Relaxed structures: In7Sn2

In In7Sn2, a fraction x of the Sn atoms was replaced by Pb. Every composition used one cell of 9 atoms with 2 of these sites, and the atoms and the lattice relaxed.

In7Sn2 (P-31m), relaxed in HSE12s+SOC (our DFT code):
{"group": "P-31m", "cell": {"a": 5.88, "c": 8.038}, "sites": [["In", "1a", 0, 0, 0], ["In", "6k", 0, 0.334, 0.3326], ["Sn", "2c", "1/3", "2/3", 0]]}

In7Sn2 (P-31m), relaxed in LDA (CP2K):
{"group": "P-31m", "cell": {"a": 5.758, "c": 7.867}, "sites": [["In", "1a", 0, 0, 0], ["In", "6k", 0, 0.3334, 0.3335], ["Sn", "2c", "1/3", "2/3", 0]]}

In7SnPb (P312), relaxed in PBEsol (our DFT code):
{"group": "P312", "cell": {"a": 5.839, "c": 8.004}, "sites": [["In", "1a", 0, 0, 0], ["In", "6l", 0.3338, 0.0034, 0.3353], ["Pb", "1c", "1/3", "2/3", 0], ["Sn", "1e", "2/3", "1/3", 0]]}

In7SnPb (P312), relaxed in OFR2 (VASP):
{"group": "P312", "cell": {"a": 5.839, "c": 8.016}, "sites": [["In", "1a", 0, 0, 0], ["In", "6l", 0.3341, 0.004, 0.3351], ["Pb", "1c", "1/3", "2/3", 0], ["Sn", "1e", "2/3", "1/3", 0]]}

In7SnPb (P312), relaxed in r2SCAN+SOC (our DFT code):
{"group": "P312", "cell": {"a": 5.896, "c": 8.083}, "sites": [["In", "1a", 0, 0, 0], ["In", "6l", 0.334, 0.0043, 0.3348], ["Pb", "1c", "1/3", "2/3", 0], ["Sn", "1e", "2/3", "1/3", 0]]}

In7SnPb (P312), relaxed in HSE06 (our DFT code):
{"group": "P312", "cell": {"a": 5.916, "c": 8.115}, "sites": [["In", "1a", 0, 0, 0], ["In", "6l", 0.3345, 0.0037, 0.3345], ["Pb", "1c", "1/3", "2/3", 0], ["Sn", "1e", "2/3", "1/3", 0]]}

In7SnPb (P312), relaxed in HSE12s+SOC (our DFT code):
{"group": "P312", "cell": {"a": 5.916, "c": 8.104}, "sites": [["In", "1a", 0, 0, 0], ["In", "6l", 0.3343, 0.0037, 0.3345], ["Pb", "1c", "1/3", "2/3", 0], ["Sn", "1e", "2/3", "1/3", 0]]}

In7SnPb (P312), relaxed in LDA (CP2K):
{"group": "P312", "cell": {"a": 5.783, "c": 7.908}, "sites": [["In", "1a", 0, 0, 0], ["In", "6l", 0.3337, 0.0028, 0.3354], ["Pb", "1c", "1/3", "2/3", 0], ["Sn", "1e", "2/3", "1/3", 0]]}

In7Pb2 (P-31m), relaxed in OFR2 (VASP):
{"group": "P-31m", "cell": {"a": 5.881, "c": 8.016}, "sites": [["In", "1a", 0, 0, 0], ["In", "6k", 0, 0.3308, 0.3377], ["Pb", "2c", "1/3", "2/3", 0]]}

In7Pb2 (P-31m), relaxed in r2SCAN+SOC (our DFT code):
{"group": "P-31m", "cell": {"a": 5.935, "c": 8.124}, "sites": [["In", "1a", 0, 0, 0], ["In", "6k", 0, 0.33, 0.3371], ["Pb", "2c", "1/3", "2/3", 0]]}

In7Pb2 (P-31m), relaxed in HSE06 (our DFT code):
{"group": "P-31m", "cell": {"a": 5.953, "c": 8.151}, "sites": [["In", "1a", 0, 0, 0], ["In", "6k", 0, 0.3312, 0.3368], ["Pb", "2c", "1/3", "2/3", 0]]}

In7Pb2 (P-31m), relaxed in HSE12s+SOC (our DFT code):
{"group": "P-31m", "cell": {"a": 5.952, "c": 8.158}, "sites": [["In", "1a", 0, 0, 0], ["In", "6k", 0, 0.3306, 0.3365], ["Pb", "2c", "1/3", "2/3", 0]]}

In7Pb2 (P-31m), relaxed in LDA (CP2K):
{"group": "P-31m", "cell": {"a": 5.809, "c": 7.934}, "sites": [["In", "1a", 0, 0, 0], ["In", "6k", 0, 0.3313, 0.3371], ["Pb", "2c", "1/3", "2/3", 0]]}
